Relaxed structures: MnZn

Films of MnZn with (110) faces were cut to different thicknesses. Each has the bulk's composition, and bare surfaces. The in-plane lattice was held at the bulk's, and all atoms relaxed.

The (110) surface of MnZn (Pm-3m), 4.2 Å film, spin-polarized, relaxed in PBEsol (VASP):
4
Lattice="2.9413 0 0 0 4.1596 0 0 0 15.0798" pbc="T T F"
Zn 1.471 0 6.204
Mn 0 2.08 6.75
Mn 0 0 8.33
Zn 1.471 2.08 8.876
